Ta3In5 (Im-3m)

Ta3In5 was derived from Nb (Im-3m) by replacing Nb by In, then replacing 37.5% of the In by Ta in an ordered pattern.

Method
We optimised the atoms and lattice with plane-wave PBEsol, keeping the symmetry. For comparison we relaxed it with the machine-learned potential SevenNet-0.

Computing times, on virtual CPUs of a shared Intel Xeon (Granite Rapids) server
Method | k-points | One run
PBEsol | 7×7×7 | 28 s on 1 CPU
r2SCAN | 7×7×7 | 32 s on 1 CPU
SevenNet-0 | n/a | under 1 s on 1 CPU
One run is the wall time to compute the 8-atom cell from scratch, at fixed geometry with those k-points, plus any analysis of its bands, orbitals and charges, which differs between methods.

A machine-learned potential finds that this structure, once disturbed, distorts and gains at least 175 meV per atom. The density of states is a broadened average over interpolated bands, and can be 20% or more from the value at the Fermi level itself.

Properties
Property | PBEsol | SevenNet-0
Formation energy (eV/atom) | 0.431 | 0.282
Volume per atom (Å³) | 19.69 | 20.66
Density of states within 0.4 eV of E_F (states/eV per atom) | 0.86 | n/a

It has no band gap in PBEsol, and the states at the Fermi level are mainly Ta d.

Stability
At 0 K, PBEsol finds it unstable against strain. In PBEsol it is unstable against its elements.

Structure
data_Ta3In5
_symmetry_space_group_name_H-M 'Im-3m'
_symmetry_Int_Tables_number 229
_cell_length_a 6.805
_cell_length_b 6.805
_cell_length_c 6.805
_cell_angle_alpha 90
_cell_angle_beta 90
_cell_angle_gamma 90
loop_
_atom_site_label
_atom_site_fract_x
_atom_site_fract_y
_atom_site_fract_z
Ta1 0 0 0.5
In1 0.25 0.25 0.25
In2 0 0 0